Relaxed structures: Mg4TiIn

Superlattices of Mg4TiIn and TiNb4In were built with (100) interfaces. Each has n planes of Mg and then n of Nb, and n was varied. Indices refer to the conventional cell of the ordered crystal (Amm2). Each stands free: its atoms and lattice relaxed, so the two kinds of layer share one in-plane lattice. The two pure crystals are given unstrained, in the same structure.

Mg4TiIn (Amm2), spin-polarized, relaxed in PBEsol (VASP):
{"group": "Amm2", "cell": {"a": 5.006, "b": 3.097, "c": 16.4}, "sites": [["In", "2b", 0.5, 0, 0.1166], ["Mg", "2a", 0, 0, 0.002], ["Mg", "2a", 0, 0, 0.6811], ["Mg", "2b", 0.5, 0, 0.4473], ["Mg", "2b", 0.5, 0, 0.7874], ["Ti", "2a", 0, 0, 0.3423]]}
